Relaxed structures: PdNi

The amount of Co in PdNi was varied, by putting it in place of one Ni atom in cells of 32, 16 and 8 atoms. In each cell the atoms and the lattice relaxed.

Co substituting for Ni in PdNi (R-3m), 6.25% Co, spin-polarized, relaxed in PBEsol (VASP):
{"group": "R-3m", "cell": {"a": 10.606, "c": 12.521}, "sites": [["Co", "3a", 0, 0, 0], ["Ni", "9e", 0, 0.5, 0], ["Ni", "18f", 0, 0.2483, 0], ["Ni", "18h", 0.0835, 0.167, 0.6666], ["Pd", "3b", 0, 0, 0.5], ["Pd", "9d", 0, 0.5, 0.5], ["Pd", "18g", 0, 0.2502, 0.5], ["Pd", "18h", 0.0832, 0.1664, 0.1667]]}

Co substituting for Ni in PdNi (R-3m), 12.5% Co, spin-polarized, relaxed in PBEsol (VASP):
{"group": "R-3m", "cell": {"a": 5.298, "c": 25.079}, "sites": [["Co", "3a", 0, 0, 0], ["Ni", "3b", 0, 0, 0.5], ["Ni", "9d", 0, 0.5, 0.5], ["Ni", "9e", 0, 0.5, 0], ["Pd", "6c", 0, 0, 0.2498], ["Pd", "18h", 0.0004, 0.5002, 0.7498]]}

Co substituting for Ni in PdNi (R-3m), 25% Co, spin-polarized, relaxed in PBEsol (VASP):
{"group": "R-3m", "cell": {"a": 5.3, "c": 12.543}, "sites": [["Co", "3b", 0, 0, 0.5], ["Ni", "9d", 0, 0.5, 0.5], ["Pd", "3a", 0, 0, 0], ["Pd", "9e", 0, 0.5, 0]]}
